InZnRhO4 (Imma)

InZnRhO4 was modelled from ScZnRhO4 (Imma) by replacing Sc by In.

Method
The geometry is from HSE06 (our DFT code, 420 eV cutoff) under symmetry constraints. Values from r2SCAN (our DFT code) and the machine-learned potential MACE-MPA-0 follow a separate relaxation.

Computing times, on virtual CPUs of a shared AMD EPYC server
Method | k-points | One run
HSE06 (our DFT code) | 4×4×4 | 51 s on 2 CPUs
r2SCAN (our DFT code) | 6×6×6 | 95 s on 1 CPU
r2SCAN+rVV10 (our DFT code) | 6×6×6 | 43 s on 1 CPU
HSEsol (our DFT code) | 3×3×3 | 53 s on 1 CPU
G0W0@HSE06 (VASP) | 2×2×2 | not given
evGW0@PBEsol (VASP) | 2×2×2 | not given
MACE-MPA-0 | n/a | under 1 s on 1 CPU
One run is the wall time to compute the 14-atom cell from scratch, at fixed geometry with those k-points, plus any analysis of its bands, orbitals and charges, which differs between methods. Semilocal runs correct the energies, forces and stresses of HSE06 (our DFT code) and HSEsol (our DFT code) for a coarse k-mesh, and a single run's time leaves them out.

Structure
The crystal is orthorhombic (Imma). Its primitive cell in POSCAR format:
InZnRhO4
1.0
-3.1041 -4.3417 -3.0626
3.1041 -4.3417 3.0626
-3.1041 4.3417 3.0626
O In Zn Rh
8 2 2 2
Direct
0.2757 0.2492 0.0265
0.7243 0.7508 0.9735
0.7228 0.2492 0.4735
0.2772 0.7508 0.5265
0.2639 0.2532 0.4893
0.7361 0.7468 0.5107
0.2639 0.7746 0.0107
0.7361 0.2254 0.9893
0 0 0
0.5 0 0.5
0.8688 0.6188 0.25
0.1312 0.3812 0.75
0.5 0.5 0.5
0.5 0 0

Zn has 4 O at 1.97 to 2.06 Å; In has 6 O at 2.14 to 2.17 Å; Rh has 6 O at 2.05 to 2.07 Å.

Stability
At 0 K, HSE06 finds no imaginary vibration at the zone centre.

Properties
Property | Method and value
Band gap (eV) | HSE06 gives 2.61, r2SCAN gives 1.11
Formation energy (eV/atom) | HSE06 gives −1.354, r2SCAN gives −1.436, MACE-MPA-0 gives −1.339
Volume per atom (Å³) | HSE06 gives 11.79, r2SCAN gives 11.83, MACE-MPA-0 gives 12.36
Bulk modulus (GPa) | MACE-MPA-0 gives 147
Harmonic-mean electron mass (m_e) | r2SCAN gives 0.513
Harmonic-mean hole mass (m_e) | r2SCAN gives 2.10

In HSE06 the gap is direct. The self-consistent evGW0@PBEsol in the program VASP gives a band gap of 1.68 eV. The hybrid HSEsol in our DFT code disagrees on the bulk modulus, giving 188 GPa.